V2WN3 (P3)

This crystal was modelled from Ta2WN3 (P3; itself made from TaN by substitution) by replacing Ta by V.

How was it computed?
r2SCAN: meta-GGA DFT (VASP), gave the structure
PBEsol: plane-wave DFT (Quantum ESPRESSO), relaxed for itself
PET-OMAD-S: machine-learned potential, relaxed for itself

Computing times, on virtual CPUs of a shared Intel Xeon server
Method | k-points | One run
r2SCAN (VASP) | 7×7×6 | not given
r2SCAN (GPAW) | 7×7×6 | 9.6 min on 8 CPUs
PBEsol (Quantum ESPRESSO) | 7×7×6 | not given
PET-OMAD-S | n/a | under 1 s on 1 CPU
One run is the wall time to compute the 12-atom cell from scratch, at fixed geometry with those k-points, plus any analysis of its bands, orbitals and charges, which differs between methods.

The density of states is a broadened average over interpolated bands, and can be 20% or more from the value at the Fermi level itself.

Where are the atoms?
data_V2WN3
_symmetry_space_group_name_H-M 'P3'
_symmetry_Int_Tables_number 143
_cell_length_a 4.988
_cell_length_b 4.988
_cell_length_c 5.46
_cell_angle_alpha 90
_cell_angle_beta 90
_cell_angle_gamma 120
loop_
_atom_site_label
_atom_site_fract_x
_atom_site_fract_y
_atom_site_fract_z
N1 0.0023 0.3919 0.0031
N2 0.0022 0.383 0.497
V1 0.3333 0.6667 0.2531
V2 0.6667 0.3333 0.2519
V3 0 0 0.4976
V4 0.3333 0.6667 0.7476
W1 0 0 0.0027
W2 0.6667 0.3333 0.7469

What is known of its stability?
At 0 K, PET-OMAD-S finds no imaginary vibration at the zone centre.

What does the calculation predict?
Property | r2SCAN | PBEsol | PET-OMAD-S
Formation energy (eV/atom) | −0.917 | −0.951 | −0.963
Volume per atom (Å³) | 9.80 | 9.60 | 9.63
Bulk modulus (GPa) | n/a | n/a | 305
Density of states within 0.4 eV of E_F (states/eV per atom) | 0.59 | 0.59 | n/a

It has no band gap in r2SCAN, and the states at the Fermi level are mainly V d.